Relaxed structures: Pt3Ni4Al7

The amount of Ga in Pt3Ni4Al7 was varied, by putting it in place of one Al atom (site 4 of 4) in cells of 56, 28 and 14 atoms. In each cell the atoms and the lattice relaxed.

Pt3Ni4Al7 (P4/mmm), relaxed in PBEsol (our DFT code):
{"group": "P4/mmm", "cell": {"a": 2.937, "c": 20.845}, "sites": [["Al", "1d", 0.5, 0.5, 0.5], ["Al", "2h", 0.5, 0.5, 0.0783], ["Al", "2h", 0.5, 0.5, 0.2107], ["Al", "2h", 0.5, 0.5, 0.3667], ["Ni", "2g", 0, 0, 0.1444], ["Ni", "2g", 0, 0, 0.4325], ["Pt", "1a", 0, 0, 0], ["Pt", "2g", 0, 0, 0.2891]]}

Pt3Ni4Al7 (P4/mmm), relaxed in N12 (VASP):
{"group": "P4/mmm", "cell": {"a": 2.914, "c": 21.003}, "sites": [["Al", "1d", 0.5, 0.5, 0.5], ["Al", "2h", 0.5, 0.5, 0.0785], ["Al", "2h", 0.5, 0.5, 0.2106], ["Al", "2h", 0.5, 0.5, 0.3669], ["Ni", "2g", 0, 0, 0.1444], ["Ni", "2g", 0, 0, 0.4329], ["Pt", "1a", 0, 0, 0], ["Pt", "2g", 0, 0, 0.2893]]}

Pt3Ni4Al7 (P4/mmm), relaxed in r2SCAN+rVV10 (our DFT code):
{"group": "P4/mmm", "cell": {"a": 2.932, "c": 20.844}, "sites": [["Al", "1d", 0.5, 0.5, 0.5], ["Al", "2h", 0.5, 0.5, 0.0784], ["Al", "2h", 0.5, 0.5, 0.2105], ["Al", "2h", 0.5, 0.5, 0.3667], ["Ni", "2g", 0, 0, 0.1444], ["Ni", "2g", 0, 0, 0.4325], ["Pt", "1a", 0, 0, 0], ["Pt", "2g", 0, 0, 0.2891]]}

Pt3Ni4Al7 (P4/mmm), relaxed in HSE06 (our DFT code):
{"group": "P4/mmm", "cell": {"a": 2.936, "c": 20.926}, "sites": [["Al", "1d", 0.5, 0.5, 0.5], ["Al", "2h", 0.5, 0.5, 0.0786], ["Al", "2h", 0.5, 0.5, 0.2104], ["Al", "2h", 0.5, 0.5, 0.3666], ["Ni", "2g", 0, 0, 0.1444], ["Ni", "2g", 0, 0, 0.432], ["Pt", "1a", 0, 0, 0], ["Pt", "2g", 0, 0, 0.2892]]}

Pt3Ni4Al7 (P4/mmm), relaxed in AM05 (SIESTA):
{"group": "P4/mmm", "cell": {"a": 2.939, "c": 20.867}, "sites": [["Al", "1d", 0.5, 0.5, 0.5], ["Al", "2h", 0.5, 0.5, 0.0783], ["Al", "2h", 0.5, 0.5, 0.2106], ["Al", "2h", 0.5, 0.5, 0.3666], ["Ni", "2g", 0, 0, 0.1443], ["Ni", "2g", 0, 0, 0.4326], ["Pt", "1a", 0, 0, 0], ["Pt", "2g", 0, 0, 0.2889]]}

Ga substituting for Al (site 4 of 4) in Pt3Ni4Al7 (P4/mmm), 3.57% Ga, relaxed in r2SCAN (our DFT code):
{"group": "I4/mmm", "cell": {"a": 5.894, "c": 41.578}, "sites": [["Al", "2a", 0, 0, 0], ["Al", "4c", 0, 0.5, 0], ["Al", "4e", 0, 0, 0.0666], ["Al", "4e", 0, 0, 0.1446], ["Al", "4e", 0, 0, 0.2109], ["Al", "4e", 0, 0, 0.2891], ["Al", "4e", 0, 0, 0.3554], ["Al", "4e", 0, 0, 0.4331], ["Al", "8g", 0, 0.5, 0.0667], ["Al", "8g", 0, 0.5, 0.1446], ["Al", "8g", 0, 0.5, 0.2109], ["Ga", "2b", 0, 0, 0.5], ["Ni", "16m", 0.2495, 0.2495, 0.0337], ["Ni", "16m", 0.25, 0.25, 0.3222], ["Pt", "8f", 0.25, 0.25, 0.25], ["Pt", "16m", 0.25, 0.25, 0.1054]]}

Ga substituting for Al (site 4 of 4) in Pt3Ni4Al7 (P4/mmm), 3.57% Ga, relaxed in PBEsol (our DFT code):
{"group": "I4/mmm", "cell": {"a": 5.888, "c": 41.514}, "sites": [["Al", "2a", 0, 0, 0], ["Al", "4c", 0, 0.5, 0], ["Al", "4e", 0, 0, 0.0666], ["Al", "4e", 0, 0, 0.1446], ["Al", "4e", 0, 0, 0.2109], ["Al", "4e", 0, 0, 0.2891], ["Al", "4e", 0, 0, 0.3554], ["Al", "4e", 0, 0, 0.4332], ["Al", "8g", 0, 0.5, 0.0667], ["Al", "8g", 0, 0.5, 0.1446], ["Al", "8g", 0, 0.5, 0.2109], ["Ga", "2b", 0, 0, 0.5], ["Ni", "16m", 0.2496, 0.2496, 0.0337], ["Ni", "16m", 0.25, 0.25, 0.3222], ["Pt", "8f", 0.25, 0.25, 0.25], ["Pt", "16m", 0.25, 0.25, 0.1054]]}

Ga substituting for Al (site 4 of 4) in Pt3Ni4Al7 (P4/mmm), 3.57% Ga, relaxed in N12 (VASP):
{"group": "I4/mmm", "cell": {"a": 5.83, "c": 41.999}, "sites": [["Al", "2a", 0, 0, 0], ["Al", "4c", 0, 0.5, 0], ["Al", "4e", 0, 0, 0.0664], ["Al", "4e", 0, 0, 0.1447], ["Al", "4e", 0, 0, 0.2108], ["Al", "4e", 0, 0, 0.2892], ["Al", "4e", 0, 0, 0.3553], ["Al", "4e", 0, 0, 0.4332], ["Al", "8g", 0, 0.5, 0.0666], ["Al", "8g", 0, 0.5, 0.1447], ["Al", "8g", 0, 0.5, 0.2108], ["Ga", "2b", 0, 0, 0.5], ["Ni", "16m", 0.2495, 0.2495, 0.4664], ["Ni", "16m", 0.25, 0.25, 0.3222], ["Pt", "8f", 0.25, 0.25, 0.25], ["Pt", "16m", 0.2498, 0.2498, 0.1054]]}

Ga substituting for Al (site 4 of 4) in Pt3Ni4Al7 (P4/mmm), 3.57% Ga, relaxed in r2SCAN+rVV10 (our DFT code):
{"group": "I4/mmm", "cell": {"a": 5.877, "c": 41.511}, "sites": [["Al", "2a", 0, 0, 0], ["Al", "4c", 0, 0.5, 0], ["Al", "4e", 0, 0, 0.0666], ["Al", "4e", 0, 0, 0.1447], ["Al", "4e", 0, 0, 0.2108], ["Al", "4e", 0, 0, 0.2892], ["Al", "4e", 0, 0, 0.3554], ["Al", "4e", 0, 0, 0.4332], ["Al", "8g", 0, 0.5, 0.0667], ["Al", "8g", 0, 0.5, 0.1447], ["Al", "8g", 0, 0.5, 0.2108], ["Ga", "2b", 0, 0, 0.5], ["Ni", "16m", 0.2496, 0.2496, 0.0337], ["Ni", "16m", 0.25, 0.25, 0.3222], ["Pt", "8f", 0.25, 0.25, 0.25], ["Pt", "16m", 0.25, 0.25, 0.1054]]}

Ga substituting for Al (site 4 of 4) in Pt3Ni4Al7 (P4/mmm), 7.14% Ga, relaxed in r2SCAN (our DFT code):
{"group": "I4/mmm", "cell": {"a": 4.182, "c": 41.324}, "sites": [["Al", "2a", 0, 0, 0], ["Al", "4e", 0, 0, 0.0668], ["Al", "4e", 0, 0, 0.1446], ["Al", "4e", 0, 0, 0.2111], ["Al", "4e", 0, 0, 0.2889], ["Al", "4e", 0, 0, 0.3554], ["Al", "4e", 0, 0, 0.4333], ["Ga", "2b", 0, 0, 0.5], ["Ni", "8g", 0, 0.5, 0.0338], ["Ni", "8g", 0, 0.5, 0.1778], ["Pt", "4d", 0, 0.5, 0.25], ["Pt", "8g", 0, 0.5, 0.1054]]}

Ga substituting for Al (site 4 of 4) in Pt3Ni4Al7 (P4/mmm), 7.14% Ga, relaxed in PBEsol (our DFT code):
{"group": "I4/mmm", "cell": {"a": 4.175, "c": 41.312}, "sites": [["Al", "2a", 0, 0, 0], ["Al", "4e", 0, 0, 0.0667], ["Al", "4e", 0, 0, 0.1446], ["Al", "4e", 0, 0, 0.2111], ["Al", "4e", 0, 0, 0.2889], ["Al", "4e", 0, 0, 0.3554], ["Al", "4e", 0, 0, 0.4333], ["Ga", "2b", 0, 0, 0.5], ["Ni", "8g", 0, 0.5, 0.0338], ["Ni", "8g", 0, 0.5, 0.1778], ["Pt", "4d", 0, 0.5, 0.25], ["Pt", "8g", 0, 0.5, 0.1054]]}

Ga substituting for Al (site 4 of 4) in Pt3Ni4Al7 (P4/mmm), 7.14% Ga, relaxed in N12 (VASP):
{"group": "I4/mmm", "cell": {"a": 4.125, "c": 41.961}, "sites": [["Al", "2a", 0, 0, 0], ["Al", "4e", 0, 0, 0.0665], ["Al", "4e", 0, 0, 0.1446], ["Al", "4e", 0, 0, 0.2109], ["Al", "4e", 0, 0, 0.2891], ["Al", "4e", 0, 0, 0.3554], ["Al", "4e", 0, 0, 0.4335], ["Ga", "2b", 0, 0, 0.5], ["Ni", "8g", 0, 0.5, 0.0335], ["Ni", "8g", 0, 0.5, 0.1778], ["Pt", "4d", 0, 0.5, 0.25], ["Pt", "8g", 0, 0.5, 0.1054]]}

Ga substituting for Al (site 4 of 4) in Pt3Ni4Al7 (P4/mmm), 7.14% Ga, relaxed in r2SCAN+rVV10 (our DFT code):
{"group": "I4/mmm", "cell": {"a": 4.167, "c": 41.305}, "sites": [["Al", "2a", 0, 0, 0], ["Al", "4e", 0, 0, 0.0667], ["Al", "4e", 0, 0, 0.1446], ["Al", "4e", 0, 0, 0.211], ["Al", "4e", 0, 0, 0.289], ["Al", "4e", 0, 0, 0.3554], ["Al", "4e", 0, 0, 0.4333], ["Ga", "2b", 0, 0, 0.5], ["Ni", "8g", 0, 0.5, 0.0338], ["Ni", "8g", 0, 0.5, 0.1778], ["Pt", "4d", 0, 0.5, 0.25], ["Pt", "8g", 0, 0.5, 0.1054]]}

Ga substituting for Al (site 4 of 4) in Pt3Ni4Al7 (P4/mmm), 14.3% Ga, relaxed in r2SCAN (our DFT code):
14
Lattice="2.9517 0 0 0 2.9517 0 0 0 20.7429" pbc="T T T"
Pt 0 0 0
Al 1.476 1.476 1.624
Ni 0 0 2.996
Al 1.476 1.476 4.373
Pt 0 0 6.001
Al 1.476 1.476 7.604
Ni 0 0 8.974
Ga 1.476 1.476 10.371
Ni 0 0 11.769
Al 1.476 1.476 13.139
Pt 0 0 14.741
Al 1.476 1.476 16.37
Ni 0 0 17.747
Al 1.476 1.476 19.119

Ga substituting for Al (site 4 of 4) in Pt3Ni4Al7 (P4/mmm), 14.3% Ga, relaxed in PBEsol (our DFT code):
14
Lattice="2.9492 0 0 0 2.9492 0 0 0 20.6939" pbc="T T T"
Pt 0 0 0
Al 1.475 1.475 1.619
Ni 0 0 2.99
Al 1.475 1.475 4.365
Pt 0 0 5.99
Al 1.475 1.475 7.588
Ni 0 0 8.956
Ga 1.475 1.475 10.347
Ni 0 0 11.738
Al 1.475 1.475 13.105
Pt 0 0 14.704
Al 1.475 1.475 16.328
Ni 0 0 17.704
Al 1.475 1.475 19.075

Ga substituting for Al (site 4 of 4) in Pt3Ni4Al7 (P4/mmm), 14.3% Ga, relaxed in N12 (VASP):
14
Lattice="2.9221 0 0 0 2.9221 0 0 0 20.9399" pbc="T T T"
Pt 0 0 0
Al 1.461 1.461 1.64
Ni 0 0 3.023
Al 1.461 1.461 4.41
Pt 0 0 6.057
Al 1.461 1.461 7.675
Ni 0 0 9.07
Ga 1.461 1.461 10.47
Ni 0 0 11.87
Al 1.461 1.461 13.265
Pt 0 0 14.883
Al 1.461 1.461 16.53
Ni 0 0 17.917
Al 1.461 1.461 19.299

Ga substituting for Al (site 4 of 4) in Pt3Ni4Al7 (P4/mmm), 14.3% Ga, relaxed in r2SCAN+rVV10 (our DFT code):
14
Lattice="2.9431 0 0 0 2.9431 0 0 0 20.7061" pbc="T T T"
Pt 0 0 0
Al 1.472 1.472 1.622
Ni 0 0 2.992
Al 1.472 1.472 4.365
Pt 0 0 5.993
Al 1.472 1.472 7.594
Ni 0 0 8.96
Ga 1.472 1.472 10.353
Ni 0 0 11.746
Al 1.472 1.472 13.112
Pt 0 0 14.713
Al 1.472 1.472 16.341
Ni 0 0 17.714
Al 1.472 1.472 19.084

Ga substituting for Al (site 4 of 4) in Pt3Ni4Al7 (P4/mmm), 14.3% Ga, relaxed in HSE06 (our DFT code):
14
Lattice="2.9443 0 0 0 2.9443 0 0 0 20.8526" pbc="T T T"
Pt 0 0 0
Al 1.472 1.472 1.637
Ni 0 0 3.011
Al 1.472 1.472 4.388
Pt 0 0 6.031
Al 1.472 1.472 7.64
Ni 0 0 8.997
Ga 1.472 1.472 10.426
Ni 0 0 11.856
Al 1.472 1.472 13.213
Pt 0 0 14.821
Al 1.472 1.472 16.464
Ni 0 0 17.842
Al 1.472 1.472 19.216

Ga substituting for Al (site 4 of 4) in Pt3Ni4Al7 (P4/mmm), 14.3% Ga, relaxed in AM05 (SIESTA):
14
Lattice="2.9504 0 0 0 2.9504 0 0 0 20.7393" pbc="T T T"
Pt 0 0 0
Al 1.475 1.475 1.622
Ni 0 0 2.996
Al 1.475 1.475 4.374
Pt 0 0 6
Al 1.475 1.475 7.602
Ni 0 0 8.971
Ga 1.475 1.475 10.37
Ni 0 0 11.768
Al 1.475 1.475 13.138
Pt 0 0 14.739
Al 1.475 1.475 16.365
Ni 0 0 17.743
Al 1.475 1.475 19.117
